Orthorhombic Dy3Mn2Sn9 from first principles

The starting structure is that of Dy3Pd2Ga9 (Immm), with Pd replaced by Mn, and Ga replaced by Sn.

VASP relaxed the atoms and the lattice in PBE, with PBE PAW potentials (Mn_pv, Sn_d, Dy_3), a 520 eV cutoff, Gaussian smearing of 0.1 eV and 6×6×6 k-points along the computed cell's own vectors. The spins are collinear and spin–orbit coupling is left out, so no moment has an orbital part. An atom's moment is the part within a sphere round it, so the atoms' moments needn't add up to the cell's. In a test, such moments on V to Ni lay typically 0.2 to 0.4 μB from measured ordered moments. In a test, a search of spin orders like the one below ended with antiparallel spins for three in four known antiferromagnets, and with parallel ones for seven in eight ferromagnets.

Computing times, on virtual CPUs of a shared Intel Xeon server
Method | k-points | Work | Runs | Total CPU time
PBE (VASP) | 6×6×6 | 1 cell of 14 atoms, relaxed | 9 | 33 h
A total includes any relaxation, mostly from another method's geometry, and further runs for band edges, spin states, other properties or references, whose cells and meshes can differ.

A machine-learned potential finds that the relaxed structure, once disturbed, distorts and gains about 19 meV per atom or more. The atoms moved far, or the cell changed much in shape, as it relaxed. So its bonds may not be those of the starting structure. The 4f electrons of Dy are frozen in the core, as in Dy³⁺, so no computed moment includes theirs. By Hund's rules the free ion has 10 μB, from spin and orbit together, and a crystal's field can lower that. The PBE formation energy is against the pure elements, each relaxed by the same method, and has no fitted corrections. In a test on known compounds, such values lay typically 0.05 eV per atom from measured enthalpies, and over 0.18 in one case of ten. It doesn't show whether the crystal is stable against other compounds.

The crystal is orthorhombic, Immm (No. 71), with a = 4.307 Å, b = 12.798 Å, c = 12.859 Å. These and the sites are of the conventional cell, and the computed one has 14 atoms.

Element | Site | Position | Spin moment in PBE, without the 4f electrons of Dy (μB)
Mn | 4i | 0, 0, 0.1976 | 3.26
Sn | 8l | 0, 0.3665, 0.3037 | −0.05
Sn | 8l | 0, 0.1433, 0.3791 | −0.03
Sn | 2b | 1/2, 0, 0 | −0.03
Dy | 2d | 0, 1/2, 0 | −0.03
Dy | 4g | 0, 0.1902, 0 | −0.15

Net spin moment of the 14-atom cell, without the 4f electrons of Dy: PBE gives 5.91 μB
Formation energy: PBE gives −0.180 eV/atom
Volume: PBE gives 25.31 Å³ per atom

In PBE the state given has parallel spins, and no gap or one of under 0.1 eV. Its spins started with sizes of 4 μB on Mn. The crystal was first relaxed from a start with parallel spins, and two other patterns of signs were then tried at that geometry. The first state is the one given. The nearest other had antiparallel spins that cancel, and lay 14 meV per atom of Mn above it. An order that wasn't tried may lie lower. The relaxation kept the symmetry of the atoms and their starting spins. Any distortions of under 0.02 Å were then averaged out.